Relaxed structures: CrHfCN

One point defect at a time was put into CrHfCN: Hf vacancy (next to 6 N); Hf vacancy (next to 3 C and 3 N). The perfect cell has 48 atoms. Its lattice was held, and the atoms relaxed.

CrHfCN (P3m1), spin-polarized, relaxed in r2SCAN:
{"group": "P3m1", "cell": {"a": 3.166, "c": 14.846}, "sites": [["C", "1a", 0, 0, 0.092], ["C", "1b", "1/3", "2/3", 0.4244], ["C", "1b", "1/3", "2/3", 0.9067], ["Cr", "1a", 0, 0, 0.8373], ["Cr", "1b", "1/3", "2/3", 0.1634], ["Cr", "1c", "2/3", "1/3", 0.4953], ["Hf", "1a", 0, 0, 0.3327], ["Hf", "1b", "1/3", "2/3", 0.6664], ["Hf", "1c", "2/3", "1/3", 0.0004], ["N", "1a", 0, 0, 0.5851], ["N", "1c", "2/3", "1/3", 0.2498], ["N", "1c", "2/3", "1/3", 0.7466]]}

CrHfCN (P3m1), spin-polarized, relaxed in PBEsol:
{"group": "P3m1", "cell": {"a": 3.124, "c": 14.57}, "sites": [["C", "1b", "1/3", "2/3", 0.9055], ["C", "1c", "2/3", "1/3", 0.096], ["C", "1c", "2/3", "1/3", 0.5727], ["Cr", "1a", 0, 0, 0.5035], ["Cr", "1b", "1/3", "2/3", 0.1637], ["Cr", "1c", "2/3", "1/3", 0.8366], ["Hf", "1a", 0, 0, 0.0008], ["Hf", "1b", "1/3", "2/3", 0.6656], ["Hf", "1c", "2/3", "1/3", 0.3343], ["N", "1a", 0, 0, 0.2507], ["N", "1a", 0, 0, 0.7528], ["N", "1b", "1/3", "2/3", 0.4177]]}

A neutral Hf vacancy (next to 6 N) in CrHfCN (P3m1), 48-atom cell, spin-polarized, relaxed in r2SCAN:
{"group": "P3m1", "cell": {"a": 6.331, "c": 14.846}, "sites": [["C", "1a", 0, 0, 0.0947], ["C", "1a", 0, 0, 0.5736], ["C", "1b", "1/3", "2/3", 0.9088], ["C", "3d", 0.0024, 0.5012, 0.5757], ["C", "3d", 0.3336, 0.1668, 0.9083], ["C", "3d", 0.501, 0.0021, 0.0927], ["Cr", "1a", 0, 0, 0.8372], ["Cr", "1b", "1/3", "2/3", 0.1679], ["Cr", "1c", "2/3", "1/3", 0.4993], ["Cr", "3d", 0.1623, 0.3246, 0.4988], ["Cr", "3d", 0.3232, 0.1616, 0.1692], ["Cr", "3d", 0.5001, 0.0002, 0.8372], ["Hf", "1b", "1/3", "2/3", 0.664], ["Hf", "1c", "2/3", "1/3", 0.0038], ["Hf", "3d", 0.167, 0.3341, 0.0018], ["Hf", "3d", 0.3341, 0.1671, 0.6654], ["Hf", "3d", 0.5001, 0.0002, 0.3338], ["N", "1b", "1/3", "2/3", 0.4155], ["N", "1c", "2/3", "1/3", 0.2521], ["N", "1c", "2/3", "1/3", 0.7492], ["N", "3d", 0.1663, 0.3326, 0.7494], ["N", "3d", 0.176, 0.352, 0.2458], ["N", "3d", 0.3526, 0.1763, 0.4217]]}

A neutral Hf vacancy (next to 6 N) in CrHfCN (P3m1), 48-atom cell, spin-polarized, relaxed in PBEsol:
{"group": "P3m1", "cell": {"a": 6.248, "c": 14.57}, "sites": [["C", "1a", 0, 0, 0.0971], ["C", "1a", 0, 0, 0.5778], ["C", "1b", "1/3", "2/3", 0.907], ["C", "3d", 0.333, 0.1665, 0.906], ["C", "3d", 0.501, 0.002, 0.0973], ["C", "3d", 0.5027, 0.0053, 0.5699], ["Cr", "1a", 0, 0, 0.8387], ["Cr", "1b", "1/3", "2/3", 0.1657], ["Cr", "1c", "2/3", "1/3", 0.5065], ["Cr", "3d", 0.0028, 0.5014, 0.8374], ["Cr", "3d", 0.143, 0.2859, 0.4946], ["Cr", "3d", 0.3204, 0.1602, 0.17], ["Hf", "1b", "1/3", "2/3", 0.6548], ["Hf", "1c", "2/3", "1/3", 0.004], ["Hf", "3d", 0.002, 0.501, 0.3344], ["Hf", "3d", 0.1669, 0.3337, 0.0022], ["Hf", "3d", 0.3335, 0.1667, 0.6671], ["N", "1b", "1/3", "2/3", 0.4204], ["N", "1c", "2/3", "1/3", 0.2515], ["N", "1c", "2/3", "1/3", 0.752], ["N", "3d", 0.1691, 0.3382, 0.7502], ["N", "3d", 0.173, 0.346, 0.2467], ["N", "3d", 0.3301, 0.1651, 0.4207]]}

A neutral Hf vacancy (next to 3 C and 3 N) in CrHfCN (P3m1), 48-atom cell, spin-polarized, relaxed in r2SCAN:
{"group": "P3m1", "cell": {"a": 6.331, "c": 14.846}, "sites": [["C", "1a", 0, 0, 0.9062], ["C", "1c", "2/3", "1/3", 0.0926], ["C", "1c", "2/3", "1/3", 0.5783], ["C", "3d", 0.0019, 0.5009, 0.9078], ["C", "3d", 0.1669, 0.3339, 0.0927], ["C", "3d", 0.1724, 0.3448, 0.5665], ["Cr", "1a", 0, 0, 0.1625], ["Cr", "1b", "1/3", "2/3", 0.5106], ["Cr", "1c", "2/3", "1/3", 0.836], ["Cr", "3d", 0.0006, 0.5003, 0.1623], ["Cr", "3d", 0.1624, 0.3248, 0.8333], ["Cr", "3d", 0.3266, 0.1633, 0.5102], ["Hf", "1b", "1/3", "2/3", 0.9973], ["Hf", "1c", "2/3", "1/3", 0.3349], ["Hf", "3d", 0.1669, 0.3339, 0.3345], ["Hf", "3d", 0.3337, 0.1668, 0.999], ["Hf", "3d", 0.503, 0.0061, 0.673], ["N", "1a", 0, 0, 0.4156], ["N", "1b", "1/3", "2/3", 0.2529], ["N", "1b", "1/3", "2/3", 0.7491], ["N", "3d", 0.3324, 0.1662, 0.2528], ["N", "3d", 0.3498, 0.1749, 0.7541], ["N", "3d", 0.5004, 0.0007, 0.4133]]}

A neutral Hf vacancy (next to 3 C and 3 N) in CrHfCN (P3m1), 48-atom cell, spin-polarized, relaxed in PBEsol:
{"group": "P3m1", "cell": {"a": 6.248, "c": 14.57}, "sites": [["C", "1a", 0, 0, 0.9055], ["C", "1c", "2/3", "1/3", 0.0949], ["C", "1c", "2/3", "1/3", 0.5748], ["C", "3d", 0.1673, 0.3346, 0.0948], ["C", "3d", 0.1701, 0.3402, 0.569], ["C", "3d", 0.5009, 0.0017, 0.9044], ["Cr", "1a", 0, 0, 0.1627], ["Cr", "1b", "1/3", "2/3", 0.5058], ["Cr", "1c", "2/3", "1/3", 0.8394], ["Cr", "3d", 0.0007, 0.5003, 0.1626], ["Cr", "3d", 0.1584, 0.3168, 0.8297], ["Cr", "3d", 0.3191, 0.1596, 0.5093], ["Hf", "1b", "1/3", "2/3", 0.9958], ["Hf", "1c", "2/3", "1/3", 0.3357], ["Hf", "3d", 0.1669, 0.3338, 0.334], ["Hf", "3d", 0.3334, 0.1667, 0.9996], ["Hf", "3d", 0.502, 0.004, 0.6705], ["N", "1a", 0, 0, 0.4205], ["N", "1b", "1/3", "2/3", 0.2508], ["N", "1b", "1/3", "2/3", 0.7542], ["N", "3d", 0.0004, 0.5002, 0.4166], ["N", "3d", 0.3334, 0.1667, 0.2511], ["N", "3d", 0.3397, 0.1699, 0.7565]]}
